Relaxed structures: Rb2HfIBr5

Shear strain was applied to Rb2HfIBr5 between [110] and [001]. The strain is the decrease of the right angle between them, in hundredths of a radian. Indices refer to the conventional cell of the ordered crystal (I4mm). On the cubic axes of the simpler crystal in which I and Br aren't told apart, [001] is of the type <100> and [110] is of the type <100>. Only the atoms relaxed in the strained cells.

Rb2HfIBr5 (I4mm), relaxed in vdW-DF3-opt1 (Quantum ESPRESSO):
{"group": "I4mm", "cell": {"a": 7.484, "c": 10.856}, "sites": [["Br", "2a", 0, 0, 0.5025], ["Br", "8c", 0.2455, 0.2455, 0.7483], ["Hf", "2a", 0, 0, 0.7426], ["I", "2a", 0, 0, 0.0053], ["Rb", "4b", 0, 0.5, 0.4952]]}

Rb2HfIBr5 (I4mm), +0.75% shear strain between [110] and [001], relaxed in r2SCAN (our DFT code):
{"group": "Cm", "cell": {"a": 10.853, "b": 10.853, "c": 7.736, "beta": 134.11}, "sites": [["Br", "2a", 0.0083, 0.5, 0.4973], ["Br", "2a", 0.0084, 0.5, 0.0159], ["Br", "2a", 0.4868, 0.5, 0.4934], ["Br", "4b", 0.2476, 0.2598, 0.4954], ["Hf", "2a", 0.243, 0.5, 0.486], ["I", "2a", 0.0015, 0, 0.0031], ["Rb", "4b", 0.2456, 0.2497, 0.9911]]}

Rb2HfIBr5 (I4mm), +0.75% shear strain between [110] and [001], relaxed in PBEsol (our DFT code):
{"group": "Cm", "cell": {"a": 10.698, "b": 10.698, "c": 7.62, "beta": 134.15}, "sites": [["Br", "2a", 0.0061, 0.5, 0.0111], ["Br", "2a", 0.0064, 0.5, 0.4975], ["Br", "2a", 0.4893, 0.5, 0.4942], ["Br", "4b", 0.2478, 0.2577, 0.4958], ["Hf", "2a", 0.2428, 0.5, 0.4857], ["I", "2a", 0.0035, 0, 0.0076], ["Rb", "4b", 0.2453, 0.2497, 0.9905]]}

Rb2HfIBr5 (I4mm), +0.75% shear strain between [110] and [001], relaxed in vdW-DF3-opt1 (Quantum ESPRESSO):
{"group": "Cm", "cell": {"a": 10.582, "b": 10.582, "c": 7.552, "beta": 134.05}, "sites": [["Br", "2a", 0.0028, 0.5, 0.005], ["Br", "2a", 0.0036, 0.5, 0.4986], ["Br", "2a", 0.4928, 0.5, 0.4948], ["Br", "4b", 0.2483, 0.2544, 0.4967], ["Hf", "2a", 0.2425, 0.5, 0.4852], ["I", "2a", 0.0053, 0, 0.0106], ["Rb", "4b", 0.2454, 0.2497, 0.9905]]}

Rb2HfIBr5 (I4mm), +1.5% shear strain between [110] and [001], relaxed in r2SCAN (our DFT code):
{"group": "Cm", "cell": {"a": 10.853, "b": 10.853, "c": 7.707, "beta": 133.89}, "sites": [["Br", "2a", 0.0088, 0.5, 0.0159], ["Br", "2a", 0.0092, 0.5, 0.4992], ["Br", "2a", 0.4857, 0.5, 0.4914], ["Br", "4b", 0.2474, 0.2598, 0.4953], ["Hf", "2a", 0.2429, 0.5, 0.486], ["I", "2a", 0.0014, 0, 0.0031], ["Rb", "4b", 0.2457, 0.2495, 0.9912]]}

Rb2HfIBr5 (I4mm), +1.5% shear strain between [110] and [001], relaxed in PBEsol (our DFT code):
{"group": "Cm", "cell": {"a": 10.699, "b": 10.698, "c": 7.592, "beta": 133.93}, "sites": [["Br", "2a", 0.0068, 0.5, 0.011], ["Br", "2a", 0.0071, 0.5, 0.4991], ["Br", "2a", 0.4884, 0.5, 0.4926], ["Br", "4b", 0.2477, 0.2577, 0.4958], ["Hf", "2a", 0.2427, 0.5, 0.4857], ["I", "2a", 0.0033, 0, 0.0075], ["Rb", "4b", 0.2453, 0.2494, 0.9905]]}

Rb2HfIBr5 (I4mm), +1.5% shear strain between [110] and [001], relaxed in vdW-DF3-opt1 (Quantum ESPRESSO):
{"group": "Cm", "cell": {"a": 10.582, "b": 10.582, "c": 7.524, "beta": 133.82}, "sites": [["Br", "2a", 0.003, 0.5, 0.005], ["Br", "2a", 0.0044, 0.5, 0.5005], ["Br", "2a", 0.4917, 0.5, 0.4928], ["Br", "4b", 0.2481, 0.2544, 0.4967], ["Hf", "2a", 0.2424, 0.5, 0.4851], ["I", "2a", 0.0054, 0, 0.0106], ["Rb", "4b", 0.2455, 0.2493, 0.9906]]}

Rb2HfIBr5 (I4mm), +2.25% shear strain between [110] and [001], relaxed in r2SCAN (our DFT code):
{"group": "Cm", "cell": {"a": 10.853, "b": 10.853, "c": 7.678, "beta": 133.67}, "sites": [["Br", "2a", 0.0092, 0.5, 0.0158], ["Br", "2a", 0.0101, 0.5, 0.5012], ["Br", "2a", 0.4846, 0.5, 0.4895], ["Br", "4b", 0.2473, 0.2598, 0.4953], ["Hf", "2a", 0.2428, 0.5, 0.486], ["I", "2a", 0.0013, 0, 0.003], ["Rb", "4b", 0.2459, 0.2492, 0.9913]]}

Rb2HfIBr5 (I4mm), +2.25% shear strain between [110] and [001], relaxed in PBEsol (our DFT code):
{"group": "Cm", "cell": {"a": 10.699, "b": 10.698, "c": 7.563, "beta": 133.72}, "sites": [["Br", "2a", 0.0074, 0.5, 0.011], ["Br", "2a", 0.0078, 0.5, 0.5008], ["Br", "2a", 0.4875, 0.5, 0.4909], ["Br", "4b", 0.2476, 0.2577, 0.4958], ["Hf", "2a", 0.2427, 0.5, 0.4856], ["I", "2a", 0.003, 0, 0.0074], ["Rb", "4b", 0.2454, 0.2491, 0.9906]]}

Rb2HfIBr5 (I4mm), +2.25% shear strain between [110] and [001], relaxed in vdW-DF3-opt1 (Quantum ESPRESSO):
{"group": "Cm", "cell": {"a": 10.583, "b": 10.582, "c": 7.495, "beta": 133.6}, "sites": [["Br", "2a", 0.0032, 0.5, 0.005], ["Br", "2a", 0.0053, 0.5, 0.5024], ["Br", "2a", 0.4906, 0.5, 0.4909], ["Br", "4b", 0.248, 0.2544, 0.4966], ["Hf", "2a", 0.2423, 0.5, 0.4851], ["I", "2a", 0.0054, 0, 0.0105], ["Rb", "4b", 0.2457, 0.249, 0.9907]]}
